Ga2Sb2Se3Te3 (Imm2)

This crystal was built from Bi2Sb2Se3Te3 (Imm2; itself made from Sb2Te3 by substitution) by replacing Bi by Sc, then replacing Sc by Ga.

Structure relaxed by r2SCAN in the program VASP. Also run on that structure: the hybrid HSE06 (VASP). Relaxed separately: PBEsol (VASP) and the machine-learned potential PET-MAD-S 1.6.

Computing times, on virtual CPUs of a shared AMD EPYC server
Method | k-points | One run
r2SCAN (VASP) | 8×8×8 | 4.2 min on 8 CPUs
PBEsol (VASP) | 8×8×8 | 2.9 min on 6 CPUs
OFR2 (VASP) | 8×8×8 | 3.9 min on 4 CPUs
HSE06 (VASP) | 8×8×8 | 3 h on 16 CPUs
PET-MAD-S 1.6 | n/a | under 1 s on 1 CPU
One run is the wall time to compute the 10-atom cell from scratch, at fixed geometry with those k-points, plus any analysis of its bands, orbitals and charges, which differs between methods. HSE06 (VASP) takes its exact exchange from every second k-point along each axis.

The cell's proportions changed by 29% as it relaxed. A machine-learned potential finds that this structure, once disturbed, distorts and gains at least 23 meV per atom. HSE06 tends to make a metal's bands too wide and its moments too large, so a GGA is often nearer to measurement. The density of states is a broadened average over interpolated bands, and can be 20% or more from the value at the Fermi level itself.

The crystal is orthorhombic (Imm2). Its primitive cell in extended XYZ format, in Å:
10
Lattice="-3.9853 0 0 0 5.995 0 1.9927 -2.9975 -11.1422" pbc="T T T"
Se -1.993 2.998 -8.505
Se 0 0 -6.553
Se 0 0 -10.754
Sb 0 2.998 -2.419
Sb -1.993 0 -8.759
Te 0 0 -2.647
Te -1.993 2.998 -4.587
Te 0 2.998 -11.127
Ga 0 2.998 -6.819
Ga -1.993 0 -4.684

Method | Formation energy (eV/atom) | Volume per atom (Å³) | Density of states at E_F (states/eV per atom)
r2SCAN | −0.084 | 26.62 | 0.42
HSE06 | n/a | n/a | 0.33
PBEsol | −0.123 | 25.46 | 0.43
PET-MAD-S 1.6 | −0.085 | 27.04 | n/a

It has no band gap in r2SCAN. It has none in HSE06 either.

At 0 K, PET-MAD-S 1.6 finds it unstable, with imaginary vibration at the zone centre (down to 87i cm⁻¹).